Triclinic Na6AsPS4Se4 from first principles

Na6AsPS4Se4 was built from Na3PS2Se2 (Ccc2; itself made from Na3PS4 by substitution) by rearranging the S and Se atoms into a pattern of space group P21, then replacing 50% of the P by As in an ordered pattern.

PBEsol: plane-wave DFT (GPAW), gave the structure
HSE06+D3(BJ): hybrid DFT (VASP), at the PBEsol geometry

Computing times, on virtual CPUs of a shared server
Method | k-points | One run
PBEsol (GPAW) | 4×4×4 | 2.9 min on 4 CPUs
revTPSS (VASP) | 4×4×4 | not given
HSE06+D3(BJ) (VASP) | 2×2×2 | not given
One run is the wall time to compute the 16-atom cell from scratch, at fixed geometry with those k-points, plus any analysis of its bands, orbitals and charges, which differs between methods.

The formation energy's elemental references include orthorhombic P and the S8 molecule.

Triclinic, P1 (No. 1), with a = 7.093 Å, b = 7.124 Å, c = 7.157 Å, α = 88.1°, β = 89.7°, γ = 89.9°
Na (0.009, 0.005, 0.944), (0.520, 0.494, 0.555), (0.508, 0.020, 0.999), (0.020, 0.481, 0.500), (0.493, 0.495, 0.057), (0.993, 0.005, 0.444)
As (0.994, 0.492, 0.001)
P (0.494, 0.012, 0.499)
S (0.653, 0.193, 0.332), (0.161, 0.293, 0.173), (0.803, 0.330, 0.827), (0.312, 0.163, 0.662)
Se (0.201, 0.670, 0.811), (0.688, 0.841, 0.681), (0.331, 0.817, 0.322), (0.820, 0.690, 0.192)

Property | PBEsol | HSE06+D3(BJ)
Band gap (eV) | 0.96 | 2.02
Formation energy (eV/atom) | −0.776 | n/a
Volume per atom (Å³) | 22.59 | n/a

In PBEsol the gap is direct; the valence edge is mainly Se p and S p; the conduction edge is mainly Se p, As s and S p. Local-orbital vdW-DF2 in the program SIESTA disagrees on the volume per atom, giving 25.39 Å³. Local-orbital PBE in the program CP2K has no result, as its relaxation didn't settle in 14 steps.

At 0 K, the machine-learned potential PET-OMAD-S finds no imaginary vibration at the zone centre.